Trigonal LuSc2N from first principles

This crystal was modelled from YSc2N (R-3m) by replacing Y by Lu.

The geometry is from PBEsol (our DFT code, 420 eV cutoff) under symmetry constraints. Values from the hybrid HSE06 (our DFT code) follow a separate relaxation.

Computing times, on virtual CPUs of a shared AMD EPYC server
Method | k-points | One run
PBEsol (our DFT code) | 13×13×13 | 51 s on 1 CPU
r2SCAN (our DFT code) | 13×13×13 | 91 s on 1 CPU
MS-PBEl (VASP) | 13×13×13 | not given
HSE06 (our DFT code) | 11×11×11 | 75 s on 8 CPUs
One run is the wall time to compute the 4-atom cell from scratch, at fixed geometry with those k-points, plus any analysis of its bands, orbitals and charges, which differs between methods.

The plasma energy is the unscreened one, from the bands' slopes on the Fermi surface, which was sampled on a fine grid of its own, and not on the k-mesh. It is not the plasmon's energy, which is shifted by transitions between bands. Among metals that have been measured, Drude fits to optical data mostly come within 10% of such values for simple and noble metals. They are up to about 40% lower for transition metals and their compounds, and lower still for strongly correlated ones. The mean over directions is a root mean square. The resistivity is only the part that phonons cause in a perfect, ordered crystal, by the Boltzmann equation with harmonic phonons and no thermal expansion. In tests, half of 74 compounds measured 1.1 to 2 times r2SCAN's value, or 1.2 to 2.1 times PBEsol's, in part from their defects. A quarter measured more, carbides often several times as much, and a few about a third less than was computed. With a mean free path under about 3 nm a real metal's resistivity begins to saturate. That is left out, and may be why PBEsol puts titanium's and vanadium's about 25% high. Vanadium's is 60% high in r2SCAN, which makes its coupling too strong. The mean over directions is the inverse of the mean conductivity, and is near a polycrystal's value. HSE06 tends to make a metal's bands too wide and its moments too large, so a GGA is often nearer to measurement.

Property | Method and value
Formation energy (eV/atom) | PBEsol gives −0.977, HSE06 gives −0.923
Volume per atom (Å³) | PBEsol gives 18.34, HSE06 gives 19.27
Resistivity from phonons at 300 K (mean over directions), in μΩ cm | PBEsol gives 122
Drude plasma energy (mean over directions), in eV | PBEsol gives 2.56

It has no band gap in PBEsol, and the states at the Fermi level are mainly Sc d and Lu d. It has none in HSE06 either.

At 0 K, PBEsol finds no imaginary vibration in a supercell of 500 atoms, though HSE06 finds almost no stiffness against one strain.

The crystal is trigonal (R-3m). Its primitive cell in JSON:
{"lattice_angstrom": [[1.6043, 2.7787, 0.0], [-1.6043, 2.7787, 0.0], [0.0, -1.8525, 8.2279]], "species": ["N", "Sc", "Sc", "Lu"], "fractional": [[0.5, 0.5, 0.5], [0.2157, 0.2157, 0.6471], [0.7843, 0.7843, 0.3529], [0.0, 0.0, 0.0]]}